Relaxed structures: Nb4CN3

In Nb4CN3, every Nb atom was replaced by Ti, V or Ta. Each began in the structure of Nb4CN3, and the atoms and the lattice relaxed within its symmetry.

Nb4CN3 (P2/m), relaxed in PBEsol (our DFT code):
{"group": "P2/m", "cell": {"a": 5.171, "b": 2.988, "c": 5.46, "beta": 90.01}, "sites": [["C", "1e", 0.5, 0.5, 0], ["N", "1a", 0, 0, 0], ["N", "1c", 0, 0, 0.5], ["N", "1h", 0.5, 0.5, 0.5], ["Nb", "2m", 0.3339, 0, 0.7535], ["Nb", "2n", 0.1669, 0.5, 0.2497]]}

Nb4CN3 (P2/m), relaxed in BEEF-vdW (VASP):
{"group": "P2/m", "cell": {"a": 5.216, "b": 3.015, "c": 5.529, "beta": 90.02}, "sites": [["C", "1e", 0.5, 0.5, 0], ["N", "1a", 0, 0, 0], ["N", "1c", 0, 0, 0.5], ["N", "1h", 0.5, 0.5, 0.5], ["Nb", "2m", 0.3344, 0, 0.7545], ["Nb", "2n", 0.1673, 0.5, 0.2496]]}

Nb4CN3 (P2/m), relaxed in r2SCAN+SOC (our DFT code):
{"group": "P2/m", "cell": {"a": 5.195, "b": 3.004, "c": 5.52, "beta": 90.02}, "sites": [["C", "1e", 0.5, 0.5, 0], ["N", "1a", 0, 0, 0], ["N", "1c", 0, 0, 0.5], ["N", "1h", 0.5, 0.5, 0.5], ["Nb", "2m", 0.3343, 0, 0.7542], ["Nb", "2n", 0.167, 0.5, 0.2497]]}

Nb4CN3 (P2/m), relaxed in HSE06 (our DFT code):
{"group": "P2/m", "cell": {"a": 5.168, "b": 2.985, "c": 5.474, "beta": 90.03}, "sites": [["C", "1e", 0.5, 0.5, 0], ["N", "1a", 0, 0, 0], ["N", "1c", 0, 0, 0.5], ["N", "1h", 0.5, 0.5, 0.5], ["Nb", "2m", 0.3337, 0, 0.754], ["Nb", "2n", 0.1674, 0.5, 0.2498]]}

Nb4CN3 (P2/m), relaxed in HSE12 (our DFT code):
{"group": "P2/m", "cell": {"a": 5.159, "b": 2.98, "c": 5.47, "beta": 90.04}, "sites": [["C", "1e", 0.5, 0.5, 0], ["N", "1a", 0, 0, 0], ["N", "1c", 0, 0, 0.5], ["N", "1h", 0.5, 0.5, 0.5], ["Nb", "2m", 0.3337, 0, 0.7541], ["Nb", "2n", 0.1674, 0.5, 0.2498]]}

Nb4CN3 (P2/m), relaxed in BLYP (SIESTA):
{"group": "P2/m", "cell": {"a": 5.284, "b": 3.053, "c": 5.618, "beta": 90.03}, "sites": [["C", "1e", 0.5, 0.5, 0], ["N", "1a", 0, 0, 0], ["N", "1c", 0, 0, 0.5], ["N", "1h", 0.5, 0.5, 0.5], ["Nb", "2m", 0.3344, 0, 0.7549], ["Nb", "2n", 0.1674, 0.5, 0.2498]]}

Ti4CN3 (P2/m), relaxed in PBEsol (our DFT code) (doubtful: two programs disagree under PBEsol):
{"group": "P2/m", "cell": {"a": 5.073, "b": 2.936, "c": 5.082, "beta": 90.17}, "sites": [["C", "1f", 0, 0.5, 0.5], ["N", "1a", 0, 0, 0], ["N", "1d", 0.5, 0, 0], ["N", "1h", 0.5, 0.5, 0.5], ["Ti", "2m", 0.247, 0, 0.3328], ["Ti", "2n", 0.2476, 0.5, 0.8333]]}

Ti4CN3 (P2/m), relaxed in BEEF-vdW (VASP):
{"group": "P2/m", "cell": {"a": 5.137, "b": 2.968, "c": 5.145, "beta": 90.2}, "sites": [["C", "1e", 0.5, 0.5, 0], ["N", "1a", 0, 0, 0], ["N", "1c", 0, 0, 0.5], ["N", "1h", 0.5, 0.5, 0.5], ["Ti", "2m", 0.3332, 0, 0.2452], ["Ti", "2n", 0.1673, 0.5, 0.7526]]}

Ti4CN3 (P2/m), relaxed in r2SCAN+SOC (our DFT code):
{"group": "P2/m", "cell": {"a": 5.112, "b": 2.954, "c": 5.118, "beta": 90.19}, "sites": [["C", "1e", 0.5, 0.5, 0], ["N", "1a", 0, 0, 0], ["N", "1c", 0, 0, 0.5], ["N", "1h", 0.5, 0.5, 0.5], ["Ti", "2m", 0.3331, 0, 0.2454], ["Ti", "2n", 0.1672, 0.5, 0.7529]]}

Ti4CN3 (P2/m), relaxed in HSE06 (our DFT code):
{"group": "P2/m", "cell": {"a": 5.083, "b": 2.939, "c": 5.085, "beta": 90.3}, "sites": [["C", "1f", 0, 0.5, 0.5], ["N", "1a", 0, 0, 0], ["N", "1d", 0.5, 0, 0], ["N", "1h", 0.5, 0.5, 0.5], ["Ti", "2m", 0.2446, 0, 0.3335], ["Ti", "2n", 0.2461, 0.5, 0.8331]]}

Ti4CN3 (P2/m), relaxed in HSE12 (our DFT code):
{"group": "P2/m", "cell": {"a": 5.076, "b": 2.934, "c": 5.077, "beta": 90.32}, "sites": [["C", "1f", 0, 0.5, 0.5], ["N", "1a", 0, 0, 0], ["N", "1d", 0.5, 0, 0], ["N", "1h", 0.5, 0.5, 0.5], ["Ti", "2m", 0.244, 0, 0.3337], ["Ti", "2n", 0.2456, 0.5, 0.833]]}

V4CN3 (P2/m), relaxed in PBEsol (our DFT code):
{"group": "P2/m", "cell": {"a": 4.801, "b": 2.771, "c": 5.055, "beta": 90.01}, "sites": [["C", "1e", 0.5, 0.5, 0], ["N", "1a", 0, 0, 0], ["N", "1c", 0, 0, 0.5], ["N", "1h", 0.5, 0.5, 0.5], ["V", "2m", 0.3328, 0, 0.2468], ["V", "2n", 0.1662, 0.5, 0.75]]}

V4CN3 (P2/m), relaxed in BEEF-vdW (VASP):
{"group": "P2/m", "cell": {"a": 4.859, "b": 2.803, "c": 5.128, "beta": 90.01}, "sites": [["C", "1e", 0.5, 0.5, 0], ["N", "1a", 0, 0, 0], ["N", "1c", 0, 0, 0.5], ["N", "1h", 0.5, 0.5, 0.5], ["V", "2m", 0.3331, 0, 0.2457], ["V", "2n", 0.1668, 0.5, 0.7501]]}

V4CN3 (P2/m), relaxed in r2SCAN+SOC (our DFT code):
{"group": "P2/m", "cell": {"a": 4.828, "b": 2.785, "c": 5.096, "beta": 90.0}, "sites": [["C", "1e", 0.5, 0.5, 0], ["N", "1a", 0, 0, 0], ["N", "1c", 0, 0, 0.5], ["N", "1h", 0.5, 0.5, 0.5], ["V", "2m", 0.3329, 0, 0.2456], ["V", "2n", 0.1666, 0.5, 0.7499]]}

V4CN3 (P2/m), relaxed in HSE06 (our DFT code):
{"group": "P2/m", "cell": {"a": 4.781, "b": 2.757, "c": 5.07, "beta": 90.02}, "sites": [["C", "1e", 0.5, 0.5, 0], ["N", "1a", 0, 0, 0], ["N", "1c", 0, 0, 0.5], ["N", "1h", 0.5, 0.5, 0.5], ["V", "2m", 0.3324, 0, 0.7549], ["V", "2n", 0.167, 0.5, 0.2504]]}

V4CN3 (P2/m), relaxed in HSE12 (our DFT code):
{"group": "P2/m", "cell": {"a": 4.767, "b": 2.749, "c": 5.063, "beta": 90.04}, "sites": [["C", "1e", 0.5, 0.5, 0], ["N", "1a", 0, 0, 0], ["N", "1c", 0, 0, 0.5], ["N", "1h", 0.5, 0.5, 0.5], ["V", "2m", 0.3324, 0, 0.7552], ["V", "2n", 0.1667, 0.5, 0.2505]]}

Ta4CN3 (P2/m), relaxed in PBEsol (our DFT code) (doubtful: two programs disagree under PBEsol):
{"group": "P2/m", "cell": {"a": 5.148, "b": 2.977, "c": 5.499, "beta": 90.03}, "sites": [["C", "1e", 0.5, 0.5, 0], ["N", "1a", 0, 0, 0], ["N", "1c", 0, 0, 0.5], ["N", "1h", 0.5, 0.5, 0.5], ["Ta", "2m", 0.3345, 0, 0.7542], ["Ta", "2n", 0.1675, 0.5, 0.2496]]}

Ta4CN3 (P2/m), relaxed in BEEF-vdW (VASP):
{"group": "P2/m", "cell": {"a": 5.196, "b": 3.004, "c": 5.575, "beta": 90.03}, "sites": [["C", "1e", 0.5, 0.5, 0], ["N", "1a", 0, 0, 0], ["N", "1c", 0, 0, 0.5], ["N", "1h", 0.5, 0.5, 0.5], ["Ta", "2m", 0.335, 0, 0.7552], ["Ta", "2n", 0.1682, 0.5, 0.2495]]}

Ta4CN3 (P2/m), relaxed in r2SCAN+SOC (our DFT code):
{"group": "P2/m", "cell": {"a": 5.162, "b": 2.984, "c": 5.546, "beta": 90.04}, "sites": [["C", "1e", 0.5, 0.5, 0], ["N", "1a", 0, 0, 0], ["N", "1c", 0, 0, 0.5], ["N", "1h", 0.5, 0.5, 0.5], ["Ta", "2m", 0.3348, 0, 0.7549], ["Ta", "2n", 0.1679, 0.5, 0.2496]]}

Ta4CN3 (P2/m), relaxed in HSE06 (our DFT code):
{"group": "P2/m", "cell": {"a": 5.152, "b": 2.979, "c": 5.518, "beta": 90.04}, "sites": [["C", "1e", 0.5, 0.5, 0], ["N", "1a", 0, 0, 0], ["N", "1c", 0, 0, 0.5], ["N", "1h", 0.5, 0.5, 0.5], ["Ta", "2m", 0.3344, 0, 0.7545], ["Ta", "2n", 0.1677, 0.5, 0.2496]]}

Ta4CN3 (P2/m), relaxed in HSE12 (our DFT code):
{"group": "P2/m", "cell": {"a": 5.146, "b": 2.975, "c": 5.515, "beta": 90.03}, "sites": [["C", "1e", 0.5, 0.5, 0], ["N", "1a", 0, 0, 0], ["N", "1c", 0, 0, 0.5], ["N", "1h", 0.5, 0.5, 0.5], ["Ta", "2m", 0.3344, 0, 0.7544], ["Ta", "2n", 0.1677, 0.5, 0.2496]]}

Ta4CN3 (P2/m), relaxed in BLYP (SIESTA):
{"group": "P2/m", "cell": {"a": 5.249, "b": 3.034, "c": 5.652, "beta": 90.05}, "sites": [["C", "1e", 0.5, 0.5, 0], ["N", "1a", 0, 0, 0], ["N", "1c", 0, 0, 0.5], ["N", "1h", 0.5, 0.5, 0.5], ["Ta", "2m", 0.3353, 0, 0.7557], ["Ta", "2n", 0.1682, 0.5, 0.2496]]}

V4CN3 (P2/m), held on the lattice of Nb4CN3, relaxed in r2SCAN (our DFT code):
{"group": "P2/m", "cell": {"a": 5.195, "b": 3.004, "c": 5.52, "beta": 90.02}, "sites": [["C", "1e", 0.5, 0.5, 0], ["N", "1a", 0, 0, 0], ["N", "1c", 0, 0, 0.5], ["N", "1h", 0.5, 0.5, 0.5], ["V", "2m", 0.3322, 0, 0.7611], ["V", "2n", 0.1698, 0.5, 0.2534]]}

V4CN3 (P2/m), held on the lattice of Nb4CN3, relaxed in PBEsol (our DFT code):
{"group": "P2/m", "cell": {"a": 5.171, "b": 2.988, "c": 5.46, "beta": 90.01}, "sites": [["C", "1e", 0.5, 0.5, 0], ["N", "1a", 0, 0, 0], ["N", "1c", 0, 0, 0.5], ["N", "1h", 0.5, 0.5, 0.5], ["V", "2m", 0.3329, 0, 0.7585], ["V", "2n", 0.168, 0.5, 0.252]]}

V4CN3 (P2/m), held on the lattice of Nb4CN3, relaxed in BEEF-vdW (VASP):
{"group": "P2/m", "cell": {"a": 5.216, "b": 3.015, "c": 5.529, "beta": 90.01}, "sites": [["C", "1e", 0.5, 0.5, 0], ["N", "1a", 0, 0, 0], ["N", "1c", 0, 0, 0.5], ["N", "1h", 0.5, 0.5, 0.5], ["V", "2m", 0.3328, 0, 0.7607], ["V", "2n", 0.1697, 0.5, 0.2524]]}

V4CN3 (P2/m), held on the lattice of Nb4CN3, relaxed in r2SCAN+SOC (our DFT code):
{"group": "P2/m", "cell": {"a": 5.195, "b": 3.004, "c": 5.52, "beta": 90.02}, "sites": [["C", "1e", 0.5, 0.5, 0], ["N", "1a", 0, 0, 0], ["N", "1c", 0, 0, 0.5], ["N", "1h", 0.5, 0.5, 0.5], ["V", "2m", 0.332, 0, 0.761], ["V", "2n", 0.1699, 0.5, 0.2533]]}

V4CN3 (P2/m), held on the lattice of Nb4CN3, relaxed in HSE06 (our DFT code):
{"group": "P2/m", "cell": {"a": 5.168, "b": 2.985, "c": 5.474, "beta": 90.03}, "sites": [["C", "1e", 0.5, 0.5, 0], ["N", "1a", 0, 0, 0], ["N", "1c", 0, 0, 0.5], ["N", "1h", 0.5, 0.5, 0.5], ["V", "2m", 0.3043, 0, 0.7631], ["V", "2n", 0.1978, 0.5, 0.2529]]}

V4CN3 (P2/m), held on the lattice of Nb4CN3, relaxed in HSE12 (our DFT code):
{"group": "P2/m", "cell": {"a": 5.159, "b": 2.98, "c": 5.47, "beta": 90.04}, "sites": [["C", "1e", 0.5, 0.5, 0], ["N", "1a", 0, 0, 0], ["N", "1c", 0, 0, 0.5], ["N", "1h", 0.5, 0.5, 0.5], ["V", "2m", 0.2976, 0, 0.7656], ["V", "2n", 0.2037, 0.5, 0.2549]]}
